Relaxed structures: Bi4V2O11

In Bi4V2O11, one Bi atom in 8 (site 1 of 2) was replaced by Ge or Sb. All runs used one cell of 34 atoms, in which the atoms and the lattice relaxed.

Bi4V2O11 (P-1), relaxed in HSE06:
{"group": "P-1", "cell": {"a": 5.743, "b": 5.751, "c": 8.255, "alpha": 86.1, "beta": 72.19, "gamma": 84.65}, "sites": [["Bi", "2i", 0.0827, 0.2583, 0.3534], ["Bi", "2i", 0.4876, 0.2633, 0.6728], ["O", "1a", 0, 0, 0], ["O", "2i", 0.1996, 0.5736, 0.8584], ["O", "2i", 0.2311, 0.9665, 0.4932], ["O", "2i", 0.2537, 0.4841, 0.4839], ["O", "2i", 0.2777, 0.669, 0.1619], ["O", "2i", 0.4947, 0.1077, 0.154], ["V", "2i", 0.2491, 0.7787, 0.9703]]}

Bi4V2O11 (P-1), relaxed in PBEsol:
{"group": "P-1", "cell": {"a": 5.627, "b": 5.634, "c": 8.128, "alpha": 72.46, "beta": 86.65, "gamma": 85.76}, "sites": [["Bi", "2i", 0.2432, 0.4611, 0.6603], ["Bi", "2i", 0.268, 0.083, 0.3419], ["O", "1a", 0, 0, 0], ["O", "2i", 0.0091, 0.7613, 0.485], ["O", "2i", 0.1137, 0.4877, 0.1517], ["O", "2i", 0.3474, 0.7298, 0.8337], ["O", "2i", 0.4391, 0.8101, 0.1476], ["O", "2i", 0.4914, 0.2546, 0.4913], ["V", "2i", 0.2316, 0.7543, 0.0269]]}

Bi4V2O11 (P-1), relaxed in PBE0:
{"group": "P-1", "cell": {"a": 5.736, "b": 5.744, "c": 8.247, "alpha": 86.05, "beta": 72.22, "gamma": 84.75}, "sites": [["Bi", "2i", 0.0816, 0.2594, 0.353], ["Bi", "2i", 0.4869, 0.2624, 0.6725], ["O", "1a", 0, 0, 0], ["O", "2i", 0.1992, 0.5738, 0.8581], ["O", "2i", 0.2315, 0.9667, 0.4935], ["O", "2i", 0.2535, 0.4842, 0.4845], ["O", "2i", 0.2764, 0.6679, 0.1625], ["O", "2i", 0.4944, 0.1079, 0.153], ["V", "2i", 0.2488, 0.7784, 0.9706]]}

Ge substituting for Bi (site 1 of 2) in Bi4V2O11 (P-1), 1 in 8, spin-polarized, relaxed in HSE06:
34
Lattice="-5.2531 5.475 -0.0947 -6.5874 -5.8513 -0.1412 0.0922 -3.2336 7.893" pbc="T T T"
V -4.344 4.167 0.028
O -5.894 -0.227 0.139
V -4.678 -1.513 0.19
O -9.93 -0.738 0.743
O -8.531 -4.042 1.011
O -3.379 -0.931 1.001
O -5.375 -2.777 1.092
O -4.776 2.898 1.139
O -7.7 1.683 1.28
Bi -7.806 -2.201 2.284
Bi -1.694 -2.044 2.541
Bi -4.017 1.358 2.514
Bi -4.693 -4.137 2.75
O -9.431 -3.05 3.39
O -6.61 -3.447 3.455
O -5.818 2.008 3.6
O -3.439 -2.568 3.776
O -5.76 -5.796 4.104
O -8.123 -0.784 4.105
O -2.222 -0.28 4.189
O -5.002 -0.496 4.427
Bi -7.408 -4.918 5.109
Ge -3.516 -1.141 5.124
Bi -9.842 -1.639 5.2
Bi -6.718 0.539 5.162
O -2.834 -2.249 6.337
O -6.991 -6.736 6.424
O -4.13 -5.272 6.548
O -3.453 0.333 6.523
O -8.112 -2.741 6.709
O -6.232 -0.911 6.849
O -5.663 1.898 7.449
V -1.392 -1.96 7.458
V -6.952 -2.14 7.686

Ge substituting for Bi (site 1 of 2) in Bi4V2O11 (P-1), 1 in 8, spin-polarized, relaxed in PBEsol:
34
Lattice="-5.1524 5.4967 0.0154 -6.3184 -5.7372 -0.0462 -0.0084 -3.1854 7.6808" pbc="T T T"
V -4.179 4.165 0.125
V -4.522 -1.461 0.196
O -5.761 -0.183 0.197
O -9.398 -0.644 0.917
O -3.182 -0.865 0.998
O -5.211 -2.726 1.107
O -8.187 -3.922 1.167
O -4.624 2.973 1.321
O -7.442 1.756 1.435
Bi -7.45 -2.039 2.373
Bi -1.506 -1.888 2.561
Bi -3.936 1.256 2.608
Bi -4.469 -4.216 2.725
O -6.231 -3.226 3.645
O -8.929 -3.122 3.627
O -5.874 -5.814 3.834
O -3.285 -2.574 3.784
O -5.528 2.22 3.868
O -8.14 -0.536 3.987
O -2.38 -0.174 4.017
O -5.09 -0.481 4.233
Bi -7.31 -4.592 5.029
Ge -3.603 -1.124 5.012
Bi -9.857 -1.582 5.16
Bi -6.698 0.697 5.153
O -4.135 -5.17 6.299
O -2.96 -2.235 6.329
O -3.462 0.366 6.341
O -6.885 -6.606 6.42
O -8.014 -2.486 6.518
O -6.033 -0.727 6.805
V -1.501 -1.981 7.328
O -0.468 -3.466 7.401
V -6.842 -1.974 7.587

Ge substituting for Bi (site 1 of 2) in Bi4V2O11 (P-1), 1 in 8, spin-polarized, relaxed in r2SCAN:
34
Lattice="-5.2156 5.4896 -0.0107 -6.4083 -5.7411 -0.0721 0.023 -3.1885 7.7983" pbc="T T T"
V -4.261 4.169 0.119
V -4.575 -1.469 0.176
O -5.802 -0.175 0.231
O -3.216 -0.903 0.942
O -9.596 -0.66 0.921
O -8.352 -3.927 1.146
O -5.235 -2.762 1.077
O -4.711 2.923 1.251
O -7.539 1.764 1.428
Bi -7.609 -2.048 2.365
Bi -1.565 -1.911 2.581
Bi -3.978 1.299 2.584
Bi -4.547 -4.138 2.747
O -9.167 -3.012 3.526
O -6.392 -3.292 3.563
O -3.354 -2.503 3.773
O -5.668 2.149 3.779
O -5.834 -5.816 3.955
O -8.135 -0.619 4.106
O -2.336 -0.163 4.139
O -5.079 -0.485 4.379
Bi -7.289 -4.705 5.106
Ge -3.579 -1.102 5.094
Bi -9.867 -1.596 5.215
Bi -6.721 0.664 5.205
O -2.947 -2.214 6.345
O -6.927 -6.609 6.435
O -4.197 -5.145 6.383
O -3.488 0.397 6.466
O -8.082 -2.544 6.696
O -6.144 -0.759 6.884
V -1.478 -1.941 7.428
O -5.645 2.003 7.516
V -6.897 -1.999 7.708

Ge substituting for Bi (site 1 of 2) in Bi4V2O11 (P-1), 1 in 8, spin-polarized, relaxed in PBE0:
34
Lattice="-5.2524 5.4715 -0.0952 -6.5802 -5.8414 -0.1429 0.0953 -3.2294 7.8907" pbc="T T T"
V -4.342 4.166 0.027
O -5.888 -0.225 0.137
V -4.672 -1.51 0.186
O -9.924 -0.728 0.746
O -8.523 -4.034 1.01
O -3.371 -0.929 0.995
O -5.366 -2.774 1.088
O -4.773 2.896 1.137
O -7.691 1.684 1.282
Bi -7.797 -2.193 2.28
Bi -1.688 -2.037 2.541
Bi -4.017 1.356 2.513
Bi -4.685 -4.137 2.746
O -6.603 -3.442 3.449
O -9.422 -3.042 3.385
O -5.815 2.013 3.6
O -3.435 -2.562 3.773
O -5.755 -5.79 4.101
O -8.118 -0.781 4.102
O -2.22 -0.277 4.187
O -4.999 -0.488 4.427
Bi -7.401 -4.904 5.106
Ge -3.515 -1.139 5.121
Bi -9.84 -1.637 5.196
Bi -6.719 0.546 5.162
O -2.836 -2.244 6.337
O -6.984 -6.724 6.422
O -4.122 -5.265 6.541
O -3.445 0.34 6.521
O -8.104 -2.734 6.709
O -6.225 -0.905 6.846
O -5.661 1.899 7.446
V -1.392 -1.957 7.456
V -6.943 -2.133 7.684

Sb substituting for Bi (site 1 of 2) in Bi4V2O11 (P-1), 1 in 8, relaxed in HSE06:
34
Lattice="-5.2404 5.6378 0.027 -6.2358 -5.7027 -0.0641 0.0405 -3.2062 7.8378" pbc="T T T"
O -5.742 0.027 -0.013
O -6.02 -5.559 0.096
V -4.652 -1.369 0.189
V -10.148 -1.324 0.23
O -5.464 -2.565 1.019
O -3.433 -0.914 1.2
O -8.889 -0.827 1.195
O -4.677 3.162 1.166
O -7.972 -3.784 1.26
O -7.401 1.965 1.287
Bi -1.529 -1.906 2.498
Bi -7.336 -1.97 2.592
Bi -4.545 -4.371 2.72
Bi -3.977 1.325 2.687
O -3.122 -2.89 3.686
O -8.82 -3.095 3.757
O -5.557 2.439 3.799
O -5.925 -5.709 3.891
O -5.724 -2.939 3.946
O -5.402 -0.227 3.896
O -2.716 -0.261 4.05
O -8.377 -0.173 4.009
Sb -4.299 -1.62 4.87
Bi -6.833 0.996 5.074
Bi -7.683 -4.733 5.203
Bi -9.943 -1.252 5.251
O -6.804 -6.45 6.462
O -4.074 -5.172 6.507
O -6.226 -0.629 6.641
O -3.331 0.673 6.626
O -8.145 -2.42 6.731
O -2.222 -2.746 6.927
V -7.318 -7.617 7.621
V -6.876 -1.84 7.592

Sb substituting for Bi (site 1 of 2) in Bi4V2O11 (P-1), 1 in 8, relaxed in PBEsol:
34
Lattice="-5.1959 5.6084 0.01 -6.0587 -5.557 -0.0652 0.0846 -3.1711 7.7362" pbc="T T T"
O -5.953 -5.48 0.05
O -5.611 0.074 -0.014
V -4.44 -1.275 0.155
V -9.98 -1.237 0.173
O -5.186 -2.491 1.077
O -8.713 -0.655 1.104
O -3.202 -0.726 1.131
O -7.869 -3.662 1.223
O -4.644 3.108 1.199
O -7.39 1.924 1.313
Bi -4.348 -4.291 2.564
Bi -7.037 -1.739 2.578
Bi -1.371 -1.73 2.61
Bi -3.906 1.303 2.617
O -5.882 -5.734 3.679
O -8.58 -2.957 3.743
O -5.382 -0.261 3.742
O -3.022 -2.884 3.751
O -8.255 -0.157 3.876
O -5.688 -2.949 3.961
O -2.657 -0.244 3.967
O -5.352 2.565 3.963
Sb -4.215 -1.52 4.885
Bi -7.357 -4.463 5.094
Bi -9.805 -1.368 5.053
Bi -6.871 1.121 5.118
O -3.806 -5.042 6.378
O -6.498 -6.21 6.482
O -7.953 -2.357 6.528
O -3.291 0.621 6.469
O -2.241 -2.605 6.608
O -6.072 -0.482 6.655
V -6.737 -1.77 7.521
V -1.09 -1.872 7.55

Sb substituting for Bi (site 1 of 2) in Bi4V2O11 (P-1), 1 in 8, relaxed in r2SCAN:
34
Lattice="-5.2384 5.6339 0.028 -6.1166 -5.5902 -0.061 0.0677 -3.1771 7.7777" pbc="T T T"
O -5.67 0.074 -0.003
O -5.946 -5.472 0.101
V -4.542 -1.314 0.161
V -10.036 -1.226 0.194
O -5.32 -2.539 1.03
O -8.741 -0.682 1.096
O -3.311 -0.831 1.171
O -4.623 3.141 1.214
O -7.919 -3.702 1.265
O -7.387 1.953 1.345
Bi -4.444 -4.3 2.624
Bi -7.168 -1.791 2.594
Bi -1.442 -1.776 2.57
Bi -3.963 1.355 2.64
O -8.697 -2.957 3.748
O -3.075 -2.857 3.71
O -5.893 -5.707 3.772
O -5.409 -0.238 3.847
O -5.702 -2.927 3.938
O -8.318 -0.154 3.942
O -5.471 2.53 3.895
O -2.672 -0.264 4.015
Sb -4.248 -1.559 4.876
Bi -7.482 -4.552 5.145
Bi -6.851 1.08 5.111
Bi -9.864 -1.288 5.152
O -3.938 -5.077 6.41
O -6.659 -6.265 6.475
O -3.341 0.698 6.501
O -8.022 -2.288 6.599
O -6.126 -0.443 6.732
O -2.229 -2.693 6.767
V -1.093 -1.886 7.624
V -6.787 -1.744 7.578

Sb substituting for Bi (site 1 of 2) in Bi4V2O11 (P-1), 1 in 8, relaxed in PBE0:
34
Lattice="-5.2405 5.639 0.0259 -6.2258 -5.6946 -0.0635 0.0435 -3.2056 7.8332" pbc="T T T"
O -5.736 0.031 -0.015
O -6.018 -5.556 0.1
V -4.644 -1.364 0.186
V -10.141 -1.316 0.228
O -5.453 -2.561 1.015
O -3.425 -0.909 1.197
O -8.883 -0.816 1.192
O -4.675 3.158 1.163
O -7.964 -3.776 1.259
O -7.397 1.966 1.29
Bi -1.522 -1.902 2.5
Bi -7.323 -1.956 2.592
Bi -4.536 -4.367 2.715
Bi -3.973 1.325 2.685
O -3.116 -2.886 3.687
O -8.805 -3.087 3.755
O -5.55 2.445 3.801
O -5.915 -5.703 3.886
O -5.72 -2.934 3.943
O -5.398 -0.228 3.891
O -2.711 -0.259 4.048
O -8.369 -0.167 4.003
Sb -4.293 -1.615 4.87
Bi -6.834 1.004 5.075
Bi -7.669 -4.716 5.198
Bi -9.937 -1.247 5.246
O -6.791 -6.445 6.46
O -4.063 -5.165 6.498
O -6.22 -0.619 6.643
O -3.331 0.677 6.617
O -8.136 -2.414 6.728
O -2.226 -2.745 6.92
V -7.309 -7.611 7.617
V -6.867 -1.834 7.591
